Relaxed structures: Mg2GeO4

In Mg2GeO4, one Ge atom in 8 was replaced by Cd or Pb. All runs used one cell of 56 atoms, in which the atoms and the lattice relaxed.

Mg2GeO4 (Fd-3m), relaxed in optPBE-vdW (VASP):
{"group": "Fd-3m", "origin": 2, "cell": {"a": 8.344}, "sites": [["Ge", "8b", 0.125, 0.125, 0.625], ["Mg", "16c", 0, 0, 0], ["O", "32e", 0.0003, 0.0003, 0.2497]]}

Cd substituting for Ge in Mg2GeO4 (Fd-3m), 1 in 8, spin-polarized, relaxed in r2SCAN (our DFT code):
{"group": "P-43m", "cell": {"a": 8.317}, "sites": [["Cd", "1a", 0, 0, 0], ["Ge", "3c", 0, 0.5, 0.5], ["Ge", "4e", 0.2494, 0.2494, 0.7506], ["Mg", "4e", 0.3753, 0.3753, 0.3753], ["Mg", "12i", 0.1275, 0.1275, 0.3797], ["O", "4e", 0.145, 0.145, 0.145], ["O", "4e", 0.374, 0.374, 0.626], ["O", "12i", 0.1251, 0.1251, 0.6266], ["O", "12i", 0.1261, 0.3781, 0.3781]]}

Cd substituting for Ge in Mg2GeO4 (Fd-3m), 1 in 8, spin-polarized, relaxed in PBEsol (our DFT code):
{"group": "P-43m", "cell": {"a": 8.334}, "sites": [["Cd", "1a", 0, 0, 0], ["Ge", "3c", 0, 0.5, 0.5], ["Ge", "4e", 0.2493, 0.2493, 0.7507], ["Mg", "4e", 0.3753, 0.3753, 0.3753], ["Mg", "12i", 0.1275, 0.1275, 0.3792], ["O", "4e", 0.1445, 0.1445, 0.1445], ["O", "4e", 0.3743, 0.3743, 0.6257], ["O", "12i", 0.1248, 0.1248, 0.6262], ["O", "12i", 0.1263, 0.3778, 0.3778]]}

Cd substituting for Ge in Mg2GeO4 (Fd-3m), 1 in 8, spin-polarized, relaxed in optPBE-vdW (VASP):
{"group": "P-43m", "cell": {"a": 8.417}, "sites": [["Cd", "1a", 0, 0, 0], ["Ge", "3c", 0, 0.5, 0.5], ["Ge", "4e", 0.2494, 0.2494, 0.7506], ["Mg", "4e", 0.3753, 0.3753, 0.3753], ["Mg", "12i", 0.1276, 0.1276, 0.3794], ["O", "4e", 0.146, 0.146, 0.146], ["O", "4e", 0.3747, 0.3747, 0.6253], ["O", "12i", 0.1246, 0.1246, 0.6258], ["O", "12i", 0.1267, 0.3778, 0.3778]]}

Cd substituting for Ge in Mg2GeO4 (Fd-3m), 1 in 8, spin-polarized, relaxed in r2SCAN+rVV10 (our DFT code):
{"group": "P-43m", "cell": {"a": 8.297}, "sites": [["Cd", "1a", 0, 0, 0], ["Ge", "3c", 0, 0.5, 0.5], ["Ge", "4e", 0.2493, 0.2493, 0.7507], ["Mg", "4e", 0.3753, 0.3753, 0.3753], ["Mg", "12i", 0.1274, 0.1274, 0.3797], ["O", "4e", 0.1449, 0.1449, 0.1449], ["O", "4e", 0.3741, 0.3741, 0.6259], ["O", "12i", 0.125, 0.125, 0.6265], ["O", "12i", 0.1262, 0.378, 0.378]]}

Pb substituting for Ge in Mg2GeO4 (Fd-3m), 1 in 8, relaxed in r2SCAN (our DFT code):
{"group": "P-43m", "cell": {"a": 8.312}, "sites": [["Ge", "3c", 0, 0.5, 0.5], ["Ge", "4e", 0.2504, 0.2504, 0.7496], ["Mg", "4e", 0.3754, 0.3754, 0.3754], ["Mg", "12i", 0.1282, 0.1282, 0.3805], ["O", "4e", 0.1422, 0.1422, 0.1422], ["O", "4e", 0.3744, 0.3744, 0.6256], ["O", "12i", 0.1248, 0.1248, 0.6278], ["O", "12i", 0.1257, 0.3777, 0.3777], ["Pb", "1a", 0, 0, 0]]}

Pb substituting for Ge in Mg2GeO4 (Fd-3m), 1 in 8, relaxed in PBEsol (our DFT code):
{"group": "P-43m", "cell": {"a": 8.33}, "sites": [["Ge", "3c", 0, 0.5, 0.5], ["Ge", "4e", 0.2503, 0.2503, 0.7497], ["Mg", "4e", 0.3754, 0.3754, 0.3754], ["Mg", "12i", 0.1281, 0.1281, 0.3804], ["O", "4e", 0.1422, 0.1422, 0.1422], ["O", "4e", 0.3747, 0.3747, 0.6253], ["O", "12i", 0.1244, 0.1244, 0.6275], ["O", "12i", 0.126, 0.3773, 0.3773], ["Pb", "1a", 0, 0, 0]]}

Pb substituting for Ge in Mg2GeO4 (Fd-3m), 1 in 8, relaxed in optPBE-vdW (VASP):
{"group": "P-43m", "cell": {"a": 8.409}, "sites": [["Ge", "3c", 0, 0.5, 0.5], ["Ge", "4e", 0.2504, 0.2504, 0.7496], ["Mg", "4e", 0.3754, 0.3754, 0.3754], ["Mg", "12i", 0.1282, 0.1282, 0.3805], ["O", "4e", 0.1429, 0.1429, 0.1429], ["O", "4e", 0.3751, 0.3751, 0.6249], ["O", "12i", 0.1241, 0.1241, 0.6271], ["O", "12i", 0.1263, 0.3771, 0.3771], ["Pb", "1a", 0, 0, 0]]}

Pb substituting for Ge in Mg2GeO4 (Fd-3m), 1 in 8, relaxed in r2SCAN+rVV10 (our DFT code):
{"group": "P-43m", "cell": {"a": 8.293}, "sites": [["Ge", "3c", 0, 0.5, 0.5], ["Ge", "4e", 0.2503, 0.2503, 0.7497], ["Mg", "4e", 0.3754, 0.3754, 0.3754], ["Mg", "12i", 0.1282, 0.1282, 0.3805], ["O", "4e", 0.1422, 0.1422, 0.1422], ["O", "4e", 0.3745, 0.3745, 0.6255], ["O", "12i", 0.1246, 0.1246, 0.6277], ["O", "12i", 0.1259, 0.3775, 0.3775], ["Pb", "1a", 0, 0, 0]]}

Pb substituting for Ge in Mg2GeO4 (Fd-3m), 1 in 8, relaxed in HSE06 (our DFT code):
{"group": "P-43m", "cell": {"a": 8.309}, "sites": [["Ge", "3c", 0, 0.5, 0.5], ["Ge", "4e", 0.2504, 0.2504, 0.7496], ["Mg", "4e", 0.3754, 0.3754, 0.3754], ["Mg", "12i", 0.1282, 0.1282, 0.3802], ["O", "4e", 0.1413, 0.1413, 0.1413], ["O", "4e", 0.3743, 0.3743, 0.6257], ["O", "12i", 0.1251, 0.1251, 0.6279], ["O", "12i", 0.1255, 0.3778, 0.3778], ["Pb", "1a", 0, 0, 0]]}

Pb substituting for Ge in Mg2GeO4 (Fd-3m), 1 in 8, relaxed in r2SCAN50 (our DFT code):
{"group": "P-43m", "cell": {"a": 8.201}, "sites": [["Ge", "3c", 0, 0.5, 0.5], ["Ge", "4e", 0.2504, 0.2504, 0.7496], ["Mg", "4e", 0.3754, 0.3754, 0.3754], ["Mg", "12i", 0.1281, 0.1281, 0.3801], ["O", "4e", 0.1407, 0.1407, 0.1407], ["O", "4e", 0.374, 0.374, 0.626], ["O", "12i", 0.1253, 0.378, 0.378], ["O", "12i", 0.1253, 0.1253, 0.6282], ["Pb", "1a", 0, 0, 0]]}
